Relaxed structures: In2AlAs2Sb

One point defect at a time was put into In2AlAs2Sb: Al vacancy; Sb vacancy; As-on-Sb antisite. The perfect cell has 30 atoms. Its lattice was held, and the atoms relaxed.

A neutral Al vacancy in In2AlAs2Sb (Imm2), 30-atom cell, spin-polarized, relaxed in PBE (VASP):
29
Lattice="-4.3961 0 -8.7201 -8.7921 0 4.36 -2.198 9.2912 6.54" pbc="T T T"
In -6.593 1.535 -4.461
In -10.991 1.535 -4.26
Sb -6.639 3.251 -2.169
Sb -11.354 3.479 -2.154
Al -8.909 4.755 -2.204
As -6.566 9.231 -2.174
Al -4.416 4.839 -2.121
In -11.006 1.476 -0.067
As -8.813 6.121 -0.058
In -6.594 1.408 0
As -13.204 5.968 0.013
In -11.076 7.614 0.022
In -6.594 7.662 0
In -2.182 1.476 0.067
As -4.375 6.121 0.058
Al -8.772 4.839 2.121
Sb -10.99 3.251 2.18
Sb -6.55 3.251 2.169
Sb -1.834 3.479 2.154
Al -4.279 4.755 2.204
As -6.623 9.231 2.174
As -10.99 9.26 2.18
As -8.776 5.968 4.347
In -10.904 7.614 4.338
In -6.643 7.607 4.343
As -4.396 6.104 4.36
As -11.001 9.184 6.533
As -6.583 9.184 6.547
In -10.941 7.607 8.737

A neutral Sb vacancy in In2AlAs2Sb (Imm2), 30-atom cell, spin-polarized, relaxed in PBE (VASP):
29
Lattice="-4.3961 0 -8.7201 -8.7921 0 4.36 -2.198 9.2912 6.54" pbc="T T T"
In -6.594 1.365 -4.36
In -10.975 1.599 -3.707
Al -4.375 4.742 -2.177
Al -8.462 4.995 -2.17
Sb -6.564 3.15 -2.117
In -11.006 1.599 -0.653
In -2.16 1.444 -0.192
As -13.191 6.116 0.004
As -8.835 6.073 0.034
As -4.396 6.072 0
In -6.619 7.646 -0.02
In -11.002 7.714 0.005
In -6.632 1.444 0.192
Sb -11.001 3.159 1.868
Sb -2.228 3.15 2.117
As -6.538 9.226 2.138
Al -8.792 4.666 2.18
Al -4.417 4.742 2.177
As -11.046 9.226 2.222
As -15.317 9.26 2.206
Sb -6.583 3.159 2.492
As -8.749 6.073 4.326
As -4.394 6.116 4.356
In -10.965 7.646 4.38
In -6.582 7.714 4.355
Al -9.123 4.995 6.53
As -6.594 9.244 6.54
As -11.06 9.26 6.514
In -10.99 7.748 8.72

A neutral As-on-Sb antisite in In2AlAs2Sb (Imm2), 30-atom cell, relaxed in PBE (VASP):
30
Lattice="-4.3961 0 -8.7201 -8.7921 0 4.36 -2.198 9.2912 6.54" pbc="T T T"
In -6.594 1.466 -4.36
In -10.985 1.553 -4.261
As -10.99 3.274 -2.18
Sb -6.646 3.257 -2.167
Al -8.918 4.715 -2.174
Al -4.423 4.791 -2.182
As -6.566 9.244 -2.174
In -10.995 1.553 -0.099
In -6.597 1.453 0.015
In -2.195 1.453 -0.015
As -13.18 6.09 -0.021
As -8.825 6.095 -0.01
As -4.396 6.111 0
In -11.009 7.681 0.025
In -6.612 7.651 -0.017
As -6.578 9.248 2.145
Sb -11.004 3.258 2.159
Sb -6.58 3.258 2.201
Sb -2.147 3.257 2.167
Al -8.792 4.792 2.18
Al -4.369 4.791 2.182
As -11.006 9.248 2.215
In -6.576 7.681 4.335
As -8.759 6.095 4.37
As -4.404 6.09 4.381
In -10.973 7.651 4.377
Al -8.667 4.715 6.534
As -11.019 9.244 6.534
As -6.594 9.217 6.54
In -10.99 7.662 8.72
